Relaxed structures: TaNb3As2P2

Biaxial strain was applied to TaNb3As2P2 in the (001) plane. Positive strain is tensile. Indices refer to the conventional cell of the ordered crystal (Cm). The atoms and the rest of the lattice relaxed, so that the only stress is the imposed one.

TaNb3As2P2 (Cm), relaxed in PBEsol (GPAW):
{"group": "Cm", "cell": {"a": 11.928, "b": 3.365, "c": 6.785, "beta": 106.46}, "sites": [["As", "2a", 0.0826, 0, 0.0404], ["As", "2a", 0.3314, 0.5, 0.1665], ["Nb", "2a", 0.0028, 0.5, 0.2597], ["Nb", "2a", 0.2495, 0, 0.3858], ["Nb", "2a", 0.4987, 0, 0.7418], ["P", "2a", 0.0823, 0, 0.5424], ["P", "2a", 0.3329, 0.5, 0.6652], ["Ta", "2a", 0.2504, 0, 0.8634]]}

TaNb3As2P2 (Cm), -1% biaxial strain in the (001) plane, relaxed in PBEsol (GPAW):
{"group": "Cm", "cell": {"a": 11.808, "b": 3.331, "c": 6.837, "beta": 106.2}, "sites": [["As", "2a", 0.0825, 0, 0.0409], ["As", "2a", 0.3307, 0.5, 0.1645], ["Nb", "2a", 0.0033, 0.5, 0.2622], ["Nb", "2a", 0.2495, 0, 0.3853], ["Nb", "2a", 0.4992, 0, 0.7436], ["P", "2a", 0.0823, 0, 0.5428], ["P", "2a", 0.3326, 0.5, 0.6634], ["Ta", "2a", 0.2504, 0, 0.8625]]}

TaNb3As2P2 (Cm), -0.5% biaxial strain in the (001) plane, relaxed in PBEsol (GPAW):
{"group": "Cm", "cell": {"a": 11.868, "b": 3.348, "c": 6.812, "beta": 106.34}, "sites": [["As", "2a", 0.0825, 0, 0.0406], ["As", "2a", 0.331, 0.5, 0.1656], ["Nb", "2a", 0.003, 0.5, 0.2609], ["Nb", "2a", 0.2495, 0, 0.3855], ["Nb", "2a", 0.4989, 0, 0.7427], ["P", "2a", 0.0823, 0, 0.5426], ["P", "2a", 0.3327, 0.5, 0.6643], ["Ta", "2a", 0.2504, 0, 0.863]]}

TaNb3As2P2 (Cm), +0.5% biaxial strain in the (001) plane, relaxed in PBEsol (GPAW):
{"group": "Cm", "cell": {"a": 11.987, "b": 3.381, "c": 6.759, "beta": 106.53}, "sites": [["As", "2a", 0.1683, 0, 0.8327], ["As", "2a", 0.4174, 0.5, 0.9598], ["Nb", "2a", 0.0016, 0.5, 0.2588], ["Nb", "2a", 0.2505, 0.5, 0.6141], ["Nb", "2a", 0.4974, 0, 0.7411], ["P", "2a", 0.1669, 0, 0.3341], ["P", "2a", 0.4178, 0.5, 0.4578], ["Ta", "2a", 0.2496, 0.5, 0.1363]]}

TaNb3As2P2 (Cm), +1% biaxial strain in the (001) plane, relaxed in PBEsol (GPAW):
{"group": "Cm", "cell": {"a": 12.047, "b": 3.398, "c": 6.734, "beta": 106.61}, "sites": [["As", "2a", 0.168, 0, 0.832], ["As", "2a", 0.4174, 0.5, 0.9601], ["Nb", "2a", 0.0019, 0.5, 0.2595], ["Nb", "2a", 0.2504, 0.5, 0.6139], ["Nb", "2a", 0.4977, 0, 0.7419], ["P", "2a", 0.1668, 0, 0.3335], ["P", "2a", 0.4178, 0.5, 0.458], ["Ta", "2a", 0.2495, 0.5, 0.1359]]}

TaNb3As2P2 (Cm), +1% biaxial strain in the (001) plane, other dimensions held, relaxed in PBEsol (GPAW):
{"group": "Cm", "cell": {"a": 12.047, "b": 3.398, "c": 6.79, "beta": 106.61}, "sites": [["As", "2a", 0.1682, 0, 0.8325], ["As", "2a", 0.4173, 0.5, 0.9599], ["Nb", "2a", 0.0017, 0.5, 0.2591], ["Nb", "2a", 0.2505, 0.5, 0.6138], ["Nb", "2a", 0.4974, 0, 0.7413], ["P", "2a", 0.167, 0, 0.3339], ["P", "2a", 0.4177, 0.5, 0.4578], ["Ta", "2a", 0.2496, 0.5, 0.1364]]}
